Relaxed structures: HfZrTi2O8

In HfZrTi2O8, every Zr atom was replaced by Nb, Mo or Ru. Each began in the structure of HfZrTi2O8, and the atoms and the lattice relaxed within its symmetry.

HfZrTi2O8 (C2/m), unstable to distortion according to a learned potential, relaxed in PBEsol (VASP):
{"group": "C2/m", "cell": {"a": 9.414, "b": 6.194, "c": 4.707, "beta": 90.5}, "sites": [["Hf", "2c", 0, 0, 0.5], ["O", "4i", 0.1566, 0.5, 0.1845], ["O", "4i", 0.1566, 0, 0.1891], ["O", "8j", 0.1026, 0.2477, 0.7051], ["Ti", "4e", 0.25, 0.25, 0], ["Zr", "2d", 0, 0.5, 0.5]]}

HfNbTi2O8 (C2/m), spin-polarized, relaxed in PBEsol (VASP):
{"group": "C2/m", "cell": {"a": 9.404, "b": 6.103, "c": 4.686, "beta": 90.27}, "sites": [["Hf", "2c", 0, 0, 0.5], ["Nb", "2d", 0, 0.5, 0.5], ["O", "4i", 0.1544, 0, 0.8146], ["O", "4i", 0.1551, 0.5, 0.7998], ["O", "8j", 0.0994, 0.2588, 0.2976], ["Ti", "4e", 0.25, 0.25, 0]]}

HfRuTi2O8 (C2/m), held on the lattice of HfZrTi2O8, spin-polarized, relaxed in PBEsol (VASP):
{"group": "C2/m", "cell": {"a": 9.414, "b": 6.194, "c": 4.707, "beta": 90.5}, "sites": [["Hf", "2c", 0, 0, 0.5], ["O", "4i", 0.1538, 0.5, 0.2024], ["O", "4i", 0.1548, 0, 0.1796], ["O", "8j", 0.1004, 0.2586, 0.7017], ["Ru", "2d", 0, 0.5, 0.5], ["Ti", "4e", 0.25, 0.25, 0]]}
